IrBC (P63mc)

IrBC was modelled from OsBC (P63mc; itself made from ReB2 by substitution) by replacing Os by Ir.

Method
PBE: plane-wave DFT (GPAW), gave the structure
PET-OMat-S: machine-learned potential, relaxed for itself

Computing times, on virtual CPUs of a shared server
Method | k-points | One run
PBE (GPAW) | 16×16×5 | 1.8 min on 2 CPUs
LAK (VASP) | 16×16×5 | not given
PET-OMat-S | n/a | under 1 s on 1 CPU
One run is the wall time to compute the 6-atom cell from scratch, at fixed geometry with those k-points, plus any analysis of its bands, orbitals and charges, which differs between methods.

The cell's proportions changed by 54% as it relaxed. Relaxed with PBE (VASP) in place of PBE (GPAW), this cell has proportions that differ by 6%, so its geometry is uncertain. The density of states is a broadened average over interpolated bands, and can be 20% or more from the value at the Fermi level itself. The formation energy's elemental references include diamond-cubic C.

Structure
The crystal is hexagonal (P63mc). Its primitive cell in POSCAR format:
IrBC
1.0
2.6987 0 0
-1.3493 2.3371 0
0 0 12.2206
B C Ir
2 2 2
Direct
0.6667 0.3333 0.0267
0.3333 0.6667 0.5267
0.6667 0.3333 0.5278
0.3333 0.6667 0.0278
0.6667 0.3333 0.6955
0.3333 0.6667 0.1955

Stability
At 0 K, PET-OMat-S finds a vibration that is very soft or unstable. In PBE it is unstable against its elements.

Properties
Property | Method and value
Formation energy (eV/atom) | PBE gives 0.321, PET-OMat-S gives 0.340
Volume per atom (Å³) | PBE gives 12.85, PET-OMat-S gives 13.68
Density of states at E_F (states/eV per atom) | PBE gives 0.43

It has no band gap in PBE, and the states at the Fermi level are mainly Ir d. In VASP, PBE gives a volume per atom of 13.64 Å³. LDA in the program Quantum ESPRESSO has no result, as it relaxes the crystal to another structure.